CoNiSnO4 (Imma)

The starting structure is that of Co2SnO4 (Imma), with the Co on one of its sites replaced by Ni.

Method
VASP relaxed the atoms and the lattice in PBE+U, with PBE PAW potentials (O, Co, Ni_pv, Sn_d), a 520 eV cutoff, Gaussian smearing of 0.05 eV, U = 3.32 eV on Co d, U = 6.2 eV on Ni d and 5×5×5 k-points along the computed cell's own vectors. r2SCAN was run once at that geometry, with no U, from the same starting spins. The spins are collinear and spin–orbit coupling is left out, so no moment has an orbital part. An atom's moment is the part within a sphere round it, so the atoms' moments needn't add up to the cell's. In a test, such moments on V to Ni lay typically 0.2 to 0.4 μB from measured ordered moments. In a test, a search of spin orders like the one below ended with antiparallel spins for three in four known antiferromagnets, and with parallel ones for seven in eight ferromagnets.

Computing times, on virtual CPUs of a shared Intel Xeon server
Method | k-points | Work | Runs | Total CPU time
PBE+U (VASP) | 5×5×5 | 1 cell of 14 atoms, relaxed | 6 | 74 min
r2SCAN (VASP) | 5×5×5 | 1 cell of 14 atoms, fixed geometry | 1 | 28 min
A total includes any relaxation, mostly from another method's geometry, and further runs for band edges, spin states, other properties or references, whose cells and meshes can differ.

The PBE+U formation energy is against the pure elements, each relaxed by the same method but with no U on Co or Ni. It includes the fitted corrections of Wang et al. (2021) that the Materials Project uses: −0.687 eV for each O, −1.638 eV for each Co and −2.541 eV for each Ni. In a test on known compounds, such values lay typically 0.05 eV per atom from measured enthalpies, and over 0.18 in one case of ten. It doesn't show whether the crystal is stable against other compounds.

Structure
The crystal is orthorhombic, Imma (No. 74), with a = 6.072 Å, b = 6.296 Å, c = 8.652 Å. These and the sites are of the conventional cell, and the computed one has 14 atoms.

Element | Site | Position | Spin moment in PBE+U (μB) | Spin moment in r2SCAN (μB)
O | 8i | 0.2345, 1/4, 0.5047 | 0.01 | 0.00
O | 8h | 0, 0.0192, 0.7378 | −0.02 | −0.04
Co | 4e | 0, 1/4, 0.1377 | 2.70 | 2.64
Ni | 4d | 1/4, 1/4, 3/4 | −1.76 | −1.64
Sn | 4b | 0, 0, 1/2 | 0.02 | 0.02

Results
Net spin moment of the 14-atom cell: PBE+U gives 2.00 μB, r2SCAN gives 2.00 μB
Formation energy: PBE+U gives −1.650 eV/atom
Volume: PBE+U gives 11.81 Å³ per atom

In PBE+U the state given has antiparallel spins that don't cancel, and a gap at the computed k-points. Its spins started with sizes of 4 μB on Co and 3 μB on Ni. The crystal was first relaxed from a start with parallel spins, and two other patterns of signs were then tried at that geometry. The lower lay 21 meV per atom of Co or Ni below the first state, so it was relaxed in its turn and is the one given. The first had parallel spins, with a net moment of 10.00 μB for this cell. An order that wasn't tried may lie lower. The relaxation kept the symmetry of the atoms and their starting spins. Any distortions of under 0.02 Å were then averaged out.